Relaxed structures: CeAuOS

Shear strain was applied to CeAuOS between [010] and [001]. The strain is the decrease of the right angle between them, in hundredths of a radian. Indices refer to the conventional cell of the ordered crystal (Cmme). Only the atoms relaxed in the strained cells.

CeAuOS (Cmme), +1.8% shear strain between [010] and [001], spin-polarized, relaxed in PBEsol (VASP):
{"group": "C2/m", "cell": {"a": 5.616, "b": 5.53, "c": 9.025, "beta": 91.03}, "sites": [["Au", "4e", 0.25, 0.25, 0], ["Ce", "4i", 0.2463, 0, 0.3631], ["O", "4h", 0, 0.2502, 0.5], ["S", "4i", 0.2437, 0.5, 0.2194]]}

CeAuOS (Cmme), +3.6% shear strain between [010] and [001], spin-polarized, relaxed in PBEsol (VASP):
{"group": "C2/m", "cell": {"a": 5.616, "b": 5.53, "c": 9.026, "beta": 92.06}, "sites": [["Au", "4e", 0.25, 0.25, 0], ["Ce", "4i", 0.2425, 0, 0.3631], ["O", "4h", 0, 0.2503, 0.5], ["S", "4i", 0.2374, 0.5, 0.2194]]}

CeAuOS (Cmme), +5.4% shear strain between [010] and [001], spin-polarized, relaxed in PBEsol (VASP):
{"group": "C2/m", "cell": {"a": 5.617, "b": 5.53, "c": 9.028, "beta": 93.09}, "sites": [["Au", "4e", 0.25, 0.25, 0], ["Ce", "4i", 0.2388, 0, 0.363], ["O", "4h", 0, 0.2505, 0.5], ["S", "4i", 0.2312, 0.5, 0.2193]]}
